Relaxed structures: RuNiAgAl2

In RuNiAgAl2, one Ag atom in 5 was replaced by Cd, In or Pt. All runs used one cell of 25 atoms, in which the atoms and the lattice relaxed.

Cd substituting for Ag in RuNiAgAl2 (I4mm), 1 in 5, relaxed in PBEsol (VASP):
{"group": "I4", "cell": {"a": 6.684, "c": 15.171}, "sites": [["Ag", "8c", 0.0995, 0.2989, 0.0986], ["Al", "2a", 0, 0, 0.2127], ["Al", "2a", 0, 0, 0.3995], ["Al", "8c", 0.1005, 0.2983, 0.9007], ["Al", "8c", 0.1014, 0.3047, 0.7136], ["Cd", "2a", 0, 0, 0.5911], ["Ni", "2a", 0, 0, 0.9864], ["Ni", "8c", 0.1001, 0.3039, 0.4863], ["Ru", "2a", 0, 0, 0.7996], ["Ru", "8c", 0.1008, 0.2998, 0.3035]]}

In substituting for Ag in RuNiAgAl2 (I4mm), 1 in 5, relaxed in PBEsol (VASP):
{"group": "I4", "cell": {"a": 6.707, "c": 15.119}, "sites": [["Ag", "8c", 0.0971, 0.2979, 0.0984], ["Al", "2a", 0, 0, 0.213], ["Al", "2a", 0, 0, 0.3978], ["Al", "8c", 0.0996, 0.2978, 0.9012], ["Al", "8c", 0.1025, 0.3077, 0.7144], ["In", "2a", 0, 0, 0.589], ["Ni", "2a", 0, 0, 0.9852], ["Ni", "8c", 0.0991, 0.3004, 0.4867], ["Ru", "2a", 0, 0, 0.7966], ["Ru", "8c", 0.1015, 0.2999, 0.3039]]}

Pt substituting for Ag in RuNiAgAl2 (I4mm), 1 in 5, relaxed in PBEsol (VASP):
{"group": "I4", "cell": {"a": 6.636, "c": 15.152}, "sites": [["Ag", "8c", 0.0963, 0.301, 0.2967], ["Al", "2a", 0, 0, 0.4102], ["Al", "2a", 0, 0, 0.5976], ["Al", "8c", 0.0979, 0.3024, 0.1018], ["Al", "8c", 0.099, 0.2938, 0.9097], ["Ni", "2a", 0, 0, 0.1867], ["Ni", "8c", 0.0974, 0.2859, 0.6881], ["Pt", "2a", 0, 0, 0.8071], ["Ru", "2a", 0, 0, 0.0068], ["Ru", "8c", 0.0988, 0.3012, 0.5016]]}
